Relaxed structures: Zr5Pb3

In Zr5Pb3, one Zr atom in 20 (8-fold site) was replaced by Sc, Ti or Hf. All runs used one cell of 32 atoms, in which the atoms and the lattice relaxed.

Zr5Pb3 (P63/mcm), relaxed in r2SCAN:
{"group": "P6_3/mcm", "cell": {"a": 8.622, "c": 5.87}, "sites": [["Pb", "6g", 0, 0.3904, 0.25], ["Zr", "4d", "1/3", "2/3", 0], ["Zr", "6g", 0, 0.2475, 0.75]]}

Zr5Pb3 (P63/mcm), relaxed in PBEsol:
{"group": "P6_3/mcm", "cell": {"a": 8.544, "c": 5.805}, "sites": [["Pb", "6g", 0, 0.3912, 0.75], ["Zr", "4d", "1/3", "2/3", 0], ["Zr", "6g", 0, 0.2466, 0.25]]}

Zr5Pb3 (P63/mcm), relaxed in HSE06:
{"group": "P6_3/mcm", "cell": {"a": 8.584, "c": 5.851}, "sites": [["Pb", "6g", 0, 0.3908, 0.75], ["Zr", "4d", "1/3", "2/3", 0], ["Zr", "6g", 0, 0.2478, 0.25]]}

Zr5Pb3 (P63/mcm), relaxed in HISS:
{"group": "P6_3/mcm", "cell": {"a": 8.565, "c": 5.848}, "sites": [["Pb", "6g", 0, 0.391, 0.25], ["Zr", "4d", "1/3", "2/3", 0], ["Zr", "6g", 0, 0.2477, 0.75]]}

Sc substituting for Zr (8-fold site) in Zr5Pb3 (P63/mcm), 1 in 20, relaxed in r2SCAN:
{"group": "P312", "cell": {"a": 8.614, "c": 11.751}, "sites": [["Pb", "6l", 0.0027, 0.3932, 0.8761], ["Pb", "6l", 0.3906, 0.0007, 0.3756], ["Sc", "1c", "1/3", "2/3", 0], ["Zr", "1d", "1/3", "2/3", 0.5], ["Zr", "1e", "2/3", "1/3", 0], ["Zr", "1f", "2/3", "1/3", 0.5], ["Zr", "2h", "1/3", "2/3", 0.2529], ["Zr", "2i", "2/3", "1/3", 0.2494], ["Zr", "6l", 0.0003, 0.2478, 0.6258], ["Zr", "6l", 0.245, 0.0021, 0.1274]]}

Sc substituting for Zr (8-fold site) in Zr5Pb3 (P63/mcm), 1 in 20, relaxed in PBEsol:
{"group": "P312", "cell": {"a": 8.537, "c": 11.614}, "sites": [["Pb", "6l", 0.0026, 0.3939, 0.876], ["Pb", "6l", 0.3914, 0.0006, 0.3755], ["Sc", "1c", "1/3", "2/3", 0], ["Zr", "1d", "1/3", "2/3", 0.5], ["Zr", "1e", "2/3", "1/3", 0], ["Zr", "1f", "2/3", "1/3", 0.5], ["Zr", "2h", "1/3", "2/3", 0.2525], ["Zr", "2i", "2/3", "1/3", 0.2495], ["Zr", "6l", 0.0003, 0.2467, 0.6259], ["Zr", "6l", 0.2439, 0.002, 0.1272]]}

Sc substituting for Zr (8-fold site) in Zr5Pb3 (P63/mcm), 1 in 20, relaxed in HSE06:
{"group": "P312", "cell": {"a": 8.577, "c": 11.715}, "sites": [["Pb", "6l", 0.0022, 0.393, 0.8759], ["Pb", "6l", 0.391, 0.0007, 0.3757], ["Sc", "1c", "1/3", "2/3", 0], ["Zr", "1d", "1/3", "2/3", 0.5], ["Zr", "1e", "2/3", "1/3", 0], ["Zr", "1f", "2/3", "1/3", 0.5], ["Zr", "2h", "1/3", "2/3", 0.2529], ["Zr", "2i", "2/3", "1/3", 0.2495], ["Zr", "6l", 0.0004, 0.2479, 0.6257], ["Zr", "6l", 0.2455, 0.0019, 0.1276]]}

Sc substituting for Zr (8-fold site) in Zr5Pb3 (P63/mcm), 1 in 20, relaxed in HISS:
{"group": "P312", "cell": {"a": 8.557, "c": 11.71}, "sites": [["Pb", "6l", 0.0021, 0.3929, 0.8759], ["Pb", "6l", 0.3911, 0.0006, 0.3756], ["Sc", "1c", "1/3", "2/3", 0], ["Zr", "1d", "1/3", "2/3", 0.5], ["Zr", "1e", "2/3", "1/3", 0], ["Zr", "1f", "2/3", "1/3", 0.5], ["Zr", "2h", "1/3", "2/3", 0.2529], ["Zr", "2i", "2/3", "1/3", 0.2496], ["Zr", "6l", 0.0004, 0.2479, 0.6256], ["Zr", "6l", 0.2456, 0.0017, 0.1276]]}

Ti substituting for Zr (8-fold site) in Zr5Pb3 (P63/mcm), 1 in 20, relaxed in r2SCAN:
{"group": "P312", "cell": {"a": 8.601, "c": 11.691}, "sites": [["Pb", "6l", 0.0005, 0.3913, 0.3747], ["Pb", "6l", 0.0046, 0.3947, 0.8782], ["Ti", "1c", "1/3", "2/3", 0], ["Zr", "1d", "1/3", "2/3", 0.5], ["Zr", "1e", "2/3", "1/3", 0], ["Zr", "1f", "2/3", "1/3", 0.5], ["Zr", "2h", "1/3", "2/3", 0.2469], ["Zr", "2i", "2/3", "1/3", 0.2488], ["Zr", "6l", 0.2464, 0.0022, 0.126], ["Zr", "6l", 0.2472, 0.0002, 0.6261]]}

Ti substituting for Zr (8-fold site) in Zr5Pb3 (P63/mcm), 1 in 20, relaxed in PBEsol:
{"group": "P312", "cell": {"a": 8.522, "c": 11.561}, "sites": [["Pb", "6l", 0.0004, 0.3919, 0.3748], ["Pb", "6l", 0.0047, 0.3956, 0.8783], ["Ti", "1c", "1/3", "2/3", 0], ["Zr", "1d", "1/3", "2/3", 0.5], ["Zr", "1e", "2/3", "1/3", 0], ["Zr", "1f", "2/3", "1/3", 0.5], ["Zr", "2h", "1/3", "2/3", 0.2472], ["Zr", "2i", "2/3", "1/3", 0.2486], ["Zr", "6l", 0.2453, 0.0023, 0.1262], ["Zr", "6l", 0.2462, 0.0001, 0.6262]]}

Ti substituting for Zr (8-fold site) in Zr5Pb3 (P63/mcm), 1 in 20, relaxed in HSE06:
{"group": "P312", "cell": {"a": 8.563, "c": 11.652}, "sites": [["Pb", "6l", 0.0006, 0.3917, 0.3746], ["Pb", "6l", 0.004, 0.3946, 0.8779], ["Ti", "1c", "1/3", "2/3", 0], ["Zr", "1d", "1/3", "2/3", 0.5], ["Zr", "1e", "2/3", "1/3", 0], ["Zr", "1f", "2/3", "1/3", 0.5], ["Zr", "2h", "1/3", "2/3", 0.2462], ["Zr", "2i", "2/3", "1/3", 0.249], ["Zr", "6l", 0.2469, 0.0018, 0.1257], ["Zr", "6l", 0.2475, 0.0002, 0.6259]]}

Ti substituting for Zr (8-fold site) in Zr5Pb3 (P63/mcm), 1 in 20, relaxed in HISS:
{"group": "P312", "cell": {"a": 8.544, "c": 11.646}, "sites": [["Pb", "6l", 0.0008, 0.3919, 0.3745], ["Pb", "6l", 0.0037, 0.3945, 0.8778], ["Ti", "1c", "1/3", "2/3", 0], ["Zr", "1d", "1/3", "2/3", 0.5], ["Zr", "1e", "2/3", "1/3", 0], ["Zr", "1f", "2/3", "1/3", 0.5], ["Zr", "2h", "1/3", "2/3", 0.2454], ["Zr", "2i", "2/3", "1/3", 0.2493], ["Zr", "6l", 0.2468, 0.0017, 0.1255], ["Zr", "6l", 0.2475, 0.0002, 0.6257]]}

Hf substituting for Zr (8-fold site) in Zr5Pb3 (P63/mcm), 1 in 20, relaxed in r2SCAN:
{"group": "P312", "cell": {"a": 8.618, "c": 11.731}, "sites": [["Hf", "1c", "1/3", "2/3", 0], ["Pb", "6l", 0, 0.3904, 0.3751], ["Pb", "6l", 0.0005, 0.391, 0.8755], ["Zr", "1d", "1/3", "2/3", 0.5], ["Zr", "1e", "2/3", "1/3", 0], ["Zr", "1f", "2/3", "1/3", 0.5], ["Zr", "2h", "1/3", "2/3", 0.2497], ["Zr", "2i", "2/3", "1/3", 0.2498], ["Zr", "6l", 0, 0.2475, 0.6256], ["Zr", "6l", 0.2472, 0.0001, 0.125]]}

Hf substituting for Zr (8-fold site) in Zr5Pb3 (P63/mcm), 1 in 20, relaxed in PBEsol:
{"group": "P312", "cell": {"a": 8.54, "c": 11.603}, "sites": [["Hf", "1c", "1/3", "2/3", 0], ["Pb", "6l", 0, 0.3912, 0.3751], ["Pb", "6l", 0.0003, 0.3917, 0.8754], ["Zr", "1d", "1/3", "2/3", 0.5], ["Zr", "1e", "2/3", "1/3", 0], ["Zr", "1f", "2/3", "1/3", 0.5], ["Zr", "2h", "1/3", "2/3", 0.2498], ["Zr", "2i", "2/3", "1/3", 0.2499], ["Zr", "6l", 0, 0.2466, 0.6255], ["Zr", "6l", 0.2463, 0.0001, 0.1251]]}

Hf substituting for Zr (8-fold site) in Zr5Pb3 (P63/mcm), 1 in 20, relaxed in HSE06:
{"group": "P312", "cell": {"a": 8.581, "c": 11.696}, "sites": [["Hf", "1c", "1/3", "2/3", 0], ["Pb", "6l", 0, 0.3908, 0.3751], ["Pb", "6l", 0.0002, 0.3912, 0.8753], ["Zr", "1d", "1/3", "2/3", 0.5], ["Zr", "1e", "2/3", "1/3", 0], ["Zr", "1f", "2/3", "1/3", 0.5], ["Zr", "2h", "1/3", "2/3", 0.25], ["Zr", "2i", "2/3", "1/3", 0.2499], ["Zr", "6l", 0, 0.2477, 0.6255], ["Zr", "6l", 0.2475, 0, 0.125]]}

Hf substituting for Zr (8-fold site) in Zr5Pb3 (P63/mcm), 1 in 20, relaxed in HISS:
{"group": "P312", "cell": {"a": 8.561, "c": 11.688}, "sites": [["Hf", "1c", "1/3", "2/3", 0], ["Pb", "6l", 0, 0.391, 0.3751], ["Pb", "6l", 0.0003, 0.3914, 0.8754], ["Zr", "1d", "1/3", "2/3", 0.5], ["Zr", "1e", "2/3", "1/3", 0], ["Zr", "1f", "2/3", "1/3", 0.5], ["Zr", "2h", "1/3", "2/3", 0.2499], ["Zr", "2i", "2/3", "1/3", 0.2499], ["Zr", "6l", 0, 0.2476, 0.6255], ["Zr", "6l", 0.2474, 0.0001, 0.125]]}
